Relaxed structures: WPd7

Hydrostatic pressure was applied to WPd7. The atoms and the lattice relaxed at each pressure.

WPd7 (I4/mmm), relaxed in PBEsol (VASP):
{"group": "I4/mmm", "cell": {"a": 3.896, "c": 15.366}, "sites": [["Pd", "2b", 0, 0, 0.5], ["Pd", "4e", 0, 0, 0.2521], ["Pd", "8g", 0, 0.5, 0.1204], ["W", "2a", 0, 0, 0]]}

WPd7 (I4/mmm), at 1.5 GPa, relaxed in r2SCAN (VASP):
{"group": "I4/mmm", "cell": {"a": 3.923, "c": 15.456}, "sites": [["Pd", "2b", 0, 0, 0.5], ["Pd", "4e", 0, 0, 0.2522], ["Pd", "8g", 0, 0.5, 0.1199], ["W", "2a", 0, 0, 0]]}

WPd7 (I4/mmm), at 1.5 GPa, relaxed in PBEsol (VASP):
{"group": "I4/mmm", "cell": {"a": 3.888, "c": 15.332}, "sites": [["Pd", "2b", 0, 0, 0.5], ["Pd", "4e", 0, 0, 0.252], ["Pd", "8g", 0, 0.5, 0.1206], ["W", "2a", 0, 0, 0]]}

WPd7 (I4/mmm), at 3 GPa, relaxed in r2SCAN (VASP):
{"group": "I4/mmm", "cell": {"a": 3.914, "c": 15.418}, "sites": [["Pd", "2b", 0, 0, 0.5], ["Pd", "4e", 0, 0, 0.2521], ["Pd", "8g", 0, 0.5, 0.1201], ["W", "2a", 0, 0, 0]]}

WPd7 (I4/mmm), at 3 GPa, relaxed in PBEsol (VASP):
{"group": "I4/mmm", "cell": {"a": 3.88, "c": 15.298}, "sites": [["Pd", "2b", 0, 0, 0.5], ["Pd", "4e", 0, 0, 0.252], ["Pd", "8g", 0, 0.5, 0.1207], ["W", "2a", 0, 0, 0]]}

WPd7 (I4/mmm), at 4.5 GPa, relaxed in r2SCAN (VASP):
{"group": "I4/mmm", "cell": {"a": 3.906, "c": 15.382}, "sites": [["Pd", "2b", 0, 0, 0.5], ["Pd", "4e", 0, 0, 0.2521], ["Pd", "8g", 0, 0.5, 0.1202], ["W", "2a", 0, 0, 0]]}

WPd7 (I4/mmm), at 4.5 GPa, relaxed in PBEsol (VASP):
{"group": "I4/mmm", "cell": {"a": 3.872, "c": 15.265}, "sites": [["Pd", "2b", 0, 0, 0.5], ["Pd", "4e", 0, 0, 0.2519], ["Pd", "8g", 0, 0.5, 0.1208], ["W", "2a", 0, 0, 0]]}

WPd7 (I4/mmm), at 6 GPa, relaxed in r2SCAN (VASP):
{"group": "I4/mmm", "cell": {"a": 3.897, "c": 15.348}, "sites": [["Pd", "2b", 0, 0, 0.5], ["Pd", "4e", 0, 0, 0.252], ["Pd", "8g", 0, 0.5, 0.1204], ["W", "2a", 0, 0, 0]]}

WPd7 (I4/mmm), at 6 GPa, relaxed in PBEsol (VASP):
{"group": "I4/mmm", "cell": {"a": 3.864, "c": 15.233}, "sites": [["Pd", "2b", 0, 0, 0.5], ["Pd", "4e", 0, 0, 0.2519], ["Pd", "8g", 0, 0.5, 0.121], ["W", "2a", 0, 0, 0]]}
